Relaxed structures: Hf2TiV2S10

One point defect at a time was put into Hf2TiV2S10: S vacancy (site 2 of 5); Ti-on-V antisite. The perfect cell has 45 atoms. Its lattice was held, and the atoms relaxed.

A neutral S vacancy (site 2 of 5) in Hf2TiV2S10 (P-3m1), 45-atom cell, spin-polarized, relaxed in r2SCAN+rVV10:
{"group": "P31m", "cell": {"a": 5.997, "c": 28.633}, "sites": [["Hf", "3c", 0, 0.6665, 0.7962], ["Hf", "3c", 0, 0.6666, 0.204], ["S", "1a", 0, 0, 0.2564], ["S", "1a", 0, 0, 0.4512], ["S", "1a", 0, 0, 0.6424], ["S", "1a", 0, 0, 0.849], ["S", "2b", "1/3", "2/3", 0.0493], ["S", "2b", "1/3", "2/3", 0.2564], ["S", "2b", "1/3", "2/3", 0.4513], ["S", "2b", "1/3", "2/3", 0.6425], ["S", "2b", "1/3", "2/3", 0.8493], ["S", "3c", 0, 0.3017, 0.9531], ["S", "3c", 0, 0.333, 0.1509], ["S", "3c", 0, 0.3333, 0.7437], ["S", "3c", 0, 0.3333, 0.5488], ["S", "3c", 0, 0.3333, 0.3576], ["Ti", "3c", 0, 0.6106, 0.9969], ["V", "3c", 0, 0.6662, 0.5956], ["V", "3c", 0, 0.6666, 0.4045]]}

A neutral S vacancy (site 2 of 5) in Hf2TiV2S10 (P-3m1), 45-atom cell, spin-polarized, relaxed in rVV10:
{"group": "P31m", "cell": {"a": 6.061, "c": 28.555}, "sites": [["Hf", "3c", 0, 0.6664, 0.7963], ["Hf", "3c", 0, 0.6665, 0.2038], ["S", "1a", 0, 0, 0.2571], ["S", "1a", 0, 0, 0.4517], ["S", "1a", 0, 0, 0.643], ["S", "1a", 0, 0, 0.8498], ["S", "2b", "1/3", "2/3", 0.0502], ["S", "2b", "1/3", "2/3", 0.2571], ["S", "2b", "1/3", "2/3", 0.4517], ["S", "2b", "1/3", "2/3", 0.6431], ["S", "2b", "1/3", "2/3", 0.8502], ["S", "3c", 0, 0.301, 0.9528], ["S", "3c", 0, 0.3328, 0.15], ["S", "3c", 0, 0.3333, 0.743], ["S", "3c", 0, 0.3333, 0.5483], ["S", "3c", 0, 0.3333, 0.357], ["Ti", "3c", 0, 0.6091, 0.9971], ["V", "3c", 0, 0.6665, 0.5956], ["V", "3c", 0, 0.6666, 0.4044]]}

A neutral Ti-on-V antisite in Hf2TiV2S10 (P-3m1), 45-atom cell, spin-polarized, relaxed in r2SCAN+rVV10:
{"group": "P31m", "cell": {"a": 5.997, "c": 28.633}, "sites": [["Hf", "1a", 0, 0, 0.203], ["Hf", "1a", 0, 0, 0.7965], ["Hf", "2b", "1/3", "2/3", 0.203], ["Hf", "2b", "1/3", "2/3", 0.7965], ["S", "3c", 0, 0.3322, 0.6429], ["S", "3c", 0, 0.3333, 0.8492], ["S", "3c", 0, 0.3333, 0.2558], ["S", "3c", 0, 0.3333, 0.048], ["S", "3c", 0, 0.3379, 0.4521], ["S", "3c", 0, 0.6629, 0.3571], ["S", "3c", 0, 0.6666, 0.7437], ["S", "3c", 0, 0.6667, 0.9513], ["S", "3c", 0, "2/3", 0.1503], ["S", "3c", 0, 0.6669, 0.5495], ["Ti", "1a", 0, 0, 0.4047], ["Ti", "1a", 0, 0, 0.9997], ["Ti", "2b", "1/3", "2/3", 0.9997], ["V", "1a", 0, 0, 0.5911], ["V", "2b", "1/3", "2/3", 0.4044], ["V", "2b", "1/3", "2/3", 0.599]]}

A neutral Ti-on-V antisite in Hf2TiV2S10 (P-3m1), 45-atom cell, spin-polarized, relaxed in rVV10:
{"group": "P31m", "cell": {"a": 6.061, "c": 28.555}, "sites": [["Hf", "1a", 0, 0, 0.203], ["Hf", "1a", 0, 0, 0.7967], ["Hf", "2b", "1/3", "2/3", 0.203], ["Hf", "2b", "1/3", "2/3", 0.7966], ["S", "3c", 0, 0.3331, 0.6437], ["S", "3c", 0, 0.3333, 0.0487], ["S", "3c", 0, 0.3333, 0.2565], ["S", "3c", 0, 0.3334, 0.8501], ["S", "3c", 0, 0.3386, 0.4522], ["S", "3c", 0, 0.6622, 0.3563], ["S", "3c", 0, 0.6667, 0.9508], ["S", "3c", 0, 0.6667, 0.1494], ["S", "3c", 0, 0.6667, 0.7431], ["S", "3c", 0, 0.6676, 0.5491], ["Ti", "1a", 0, 0, 0.4043], ["Ti", "1a", 0, 0, 0.9998], ["Ti", "2b", "1/3", "2/3", 0.9998], ["V", "1a", 0, 0, 0.5908], ["V", "2b", "1/3", "2/3", 0.404], ["V", "2b", "1/3", "2/3", 0.5994]]}
